Relaxed structures: Zr3WN6

One point defect at a time was put into Zr3WN6: N vacancy (site 3 of 4); W vacancy; Ar interstitial. The perfect cell has 40 atoms. Its lattice was held, and the atoms relaxed.

A neutral N vacancy (site 3 of 4) in Zr3WN6 (Cmc21), 40-atom cell, relaxed in PBEsol:
39
Lattice="-8.5302 0 0 4.2651 -5.4149 5.2935 -4.2651 5.4149 5.2935" pbc="T T T"
N -4.254 -0.388 1.204
N -7.135 -0.183 1.361
N -1.389 -0.215 1.497
Zr -8.514 1.01 2.643
Zr -5.912 -1.049 2.916
Zr -2.638 -1.01 2.967
W -4.248 2.199 3.093
N -4.294 -2.329 3.838
N -8.504 3.022 3.838
N -4.225 0.463 3.855
N -1.438 -2.536 4.036
N 1.38 -2.543 3.982
N -5.677 2.894 4.01
N -2.895 3.049 4.022
N -7.139 0.144 4.133
N -1.358 0.203 4.131
Zr -0.01 -1.031 5.311
Zr -4.34 4.314 5.368
Zr 1.627 -4.409 5.577
Zr -1.55 -4.34 5.64
Zr -5.918 1.03 5.599
Zr -2.641 1.032 5.582
W -4.251 -2.188 5.724
W -8.536 3.291 5.707
N 0.037 -3.047 6.493
N -4.262 -0.446 6.451
N -4.298 2.322 6.511
N -9.93 2.511 6.645
N -7.149 2.537 6.617
N -5.658 -2.922 6.665
N -2.849 -2.916 6.659
N -1.399 -0.196 6.768
N -7.165 -0.124 6.91
Zr -8.642 1.099 7.867
Zr -5.802 -1.113 8.158
Zr -2.613 -1.037 8.252
W -4.303 2.131 8.389
N -4.31 0.366 9.109
N -1.252 0.198 9.431

A neutral W vacancy in Zr3WN6 (Cmc21), 40-atom cell, relaxed in PBEsol:
39
Lattice="-8.5302 0 0 4.2651 -5.4149 5.2935 -4.2651 5.4149 5.2935" pbc="T T T"
N -4.241 -0.56 1.396
N -7.099 -0.127 1.548
N -1.392 0.051 1.544
Zr -8.469 1.042 2.817
Zr -5.899 -1.083 3.014
Zr -2.599 -1.016 2.996
W -4.283 2.13 3.134
N -8.585 3.064 3.822
N -1.381 -2.539 3.936
N -5.781 2.824 3.899
N 1.372 -2.611 3.962
N -4.298 -2.442 4
N -4.252 0.403 3.993
N -2.9 2.964 3.99
N -7.147 0.104 4.202
N -1.371 0.173 4.192
N -4.559 -2.815 5.249
Zr -0.023 -1.12 5.284
Zr -4.265 4.493 5.414
Zr 1.634 -4.306 5.502
Zr -1.711 -4.274 5.593
Zr -5.873 0.988 5.676
Zr -2.689 1.006 5.668
W -8.54 3.22 5.769
N -3.659 -3.096 6.12
N -4.294 2.536 6.439
N 0.004 -3.113 6.533
N -9.924 2.435 6.684
N -7.161 2.423 6.675
N -7.156 -0.332 6.812
N -1.436 -0.339 6.776
N -4.297 0.134 7.024
Zr -8.57 0.934 7.881
Zr -2.708 -0.944 8.291
W -4.286 2.031 8.301
Zr -5.904 -0.875 8.366
N -1.4 0.163 9.424
N -7.197 0.293 9.45
N -4.299 0.442 9.506

A neutral Ar interstitial in Zr3WN6 (Cmc21), 40-atom cell, relaxed in PBEsol:
41
Lattice="-8.5302 0 0 4.2651 -5.4149 5.2935 -4.2651 5.4149 5.2935" pbc="T T T"
N -4.401 -0.448 1.216
N -1.58 -0.222 1.319
N -7.318 -0.152 1.589
Zr -8.958 1.181 2.262
Zr -5.93 -1.26 2.791
Zr -2.639 -1.034 2.92
W -4.144 2.187 3.048
N -4.224 -2.374 3.73
N -4.075 0.489 3.841
N -8.597 3.294 3.818
N 1.301 -2.697 3.853
Ar -7.218 1.192 3.889
N -5.529 2.968 3.924
N -1.216 0.216 4.006
N -2.797 2.973 4.023
N -1.471 -2.4 4.067
N -6.156 -0.875 4.814
Zr -4.359 4.378 5.239
Zr 1.435 -4.447 5.401
Zr 0.124 -1.175 5.356
W -4.643 -1.939 5.528
Zr -2.501 1.022 5.508
Zr -1.889 -4.254 5.662
Zr -5.673 1.02 5.716
W -8.516 3.296 5.696
N -0.11 -3.064 6.459
N -5.914 -2.923 6.482
N -3.183 -2.821 6.537
N -4.193 2.363 6.456
N -7.066 2.568 6.55
N -4.195 -0.332 6.598
N -1.329 -0.268 6.645
N -9.896 2.468 6.622
N -7.183 -0.048 6.843
Zr -8.619 1.043 7.926
Zr -2.658 -1.099 8.016
Zr -5.993 -0.894 8.333
W -4.466 2.156 8.336
N -4.526 0.522 9.231
N -1.52 0.164 9.295
N -7.308 0.256 9.486
